Ir2HgGa (Fm-3m)

This crystal was derived from Ir2ZnGa (Fm-3m) by replacing Zn by Hg.

How was it computed?
The geometry is from PBEsol (GPAW, 550 eV cutoff) under symmetry constraints. Values from the hybrid HSE06 (VASP) and the machine-learned potential PET-MAD-S 1.6 follow a separate relaxation.

Computing times, on virtual CPUs of a shared Intel Xeon server
Method | k-points | One run
PBEsol (GPAW) | 10×10×10 | 48 s on 2 CPUs
r2SCAN (VASP) | 10×10×10 | not given
TM (VASP) | 10×10×10 | not given
HSE06 (VASP) | 8×8×8 | not given
PET-MAD-S 1.6 | n/a | under 1 s on 1 CPU
One run is the wall time to compute the 4-atom cell from scratch, at fixed geometry with those k-points, plus any analysis of its bands, orbitals and charges, which differs between methods. HSE06 (VASP) takes its exact exchange from every second k-point along each axis.

HSE06 tends to make a metal's bands too wide and its moments too large, so a GGA is often nearer to measurement. The density of states is a broadened average over interpolated bands, and can be 20% or more from the value at the Fermi level itself.

Where are the atoms?
The crystal is cubic (Fm-3m). Its primitive cell in extended XYZ format, in Å:
4
Lattice="0 3.1328 3.1328 3.1328 0 3.1328 3.1328 3.1328 0" pbc="T T T"
Hg 0 0 0
Ga 3.133 3.133 3.133
Ir 1.566 1.566 1.566
Ir 4.699 4.699 4.699

What does the calculation predict?
Formation energy (eV/atom): PBEsol gives 0.157, HSE06 gives 0.071, PET-MAD-S 1.6 gives 0.166
Volume per atom (Å³): PBEsol gives 15.37, HSE06 gives 15.56, PET-MAD-S 1.6 gives 15.61
Bulk modulus (GPa): PBEsol gives 226, PET-MAD-S 1.6 gives 198
Density of states at E_F (states/eV per atom): PBEsol gives 0.34, HSE06 gives 0.23
Shear modulus (GPa): PBEsol gives 23, PET-MAD-S 1.6 gives 10

It has no band gap in PBEsol, and the states at the Fermi level are mainly Ir d. It has none in HSE06 either. In VASP, PBEsol gives a shear modulus of 17 GPa.

What is known of its stability?
At 0 K, PBEsol finds no imaginary vibration at the zone centre, though PET-MAD-S 1.6 finds a vibration that is very soft or unstable. In PBEsol it is unstable against its elements.